Relaxed structures: HfTiSi2

A uniaxial stress strained HfTiSi2 along [010]. Positive strain is tensile. Indices refer to the conventional cell of the ordered crystal (Pmc21). The atoms and the rest of the lattice relaxed, so that the only stress is the imposed one.

HfTiSi2 (Pmc21), -1% uniaxial strain along [010], relaxed in PBEsol (GPAW):
{"group": "Pmc2_1", "cell": {"a": 3.703, "b": 5.055, "c": 6.704}, "sites": [["Hf", "2a", 0, 0.1197, 0.6769], ["Si", "2a", 0, 0.398, 0.043], ["Si", "2b", 0.5, 0.1124, 0.9575], ["Ti", "2b", 0.5, 0.3757, 0.3225]]}

HfTiSi2 (Pmc21), -2% uniaxial strain along [010], relaxed in PBEsol (GPAW):
{"group": "Pmc2_1", "cell": {"a": 3.71, "b": 5.004, "c": 6.726}, "sites": [["Hf", "2a", 0, 0.1185, 0.6788], ["Si", "2a", 0, 0.3989, 0.042], ["Si", "2b", 0.5, 0.1114, 0.9581], ["Ti", "2b", 0.5, 0.3765, 0.3212]]}

HfTiSi2 (Pmc21), -3% uniaxial strain along [010], relaxed in PBEsol (GPAW):
{"group": "Pmc2_1", "cell": {"a": 3.716, "b": 4.952, "c": 6.752}, "sites": [["Hf", "2a", 0, 0.1171, 0.6808], ["Si", "2a", 0, 0.4001, 0.0408], ["Si", "2b", 0.5, 0.1104, 0.9588], ["Ti", "2b", 0.5, 0.3773, 0.3196]]}

HfTiSi2 (Pmc21), -3% uniaxial strain along [010], other dimensions held, relaxed in PBEsol (GPAW):
{"group": "Pmc2_1", "cell": {"a": 3.697, "b": 4.952, "c": 6.684}, "sites": [["Hf", "2a", 0, 0.1177, 0.6795], ["Si", "2a", 0, 0.3996, 0.0414], ["Si", "2b", 0.5, 0.1113, 0.9585], ["Ti", "2b", 0.5, 0.3768, 0.3206]]}
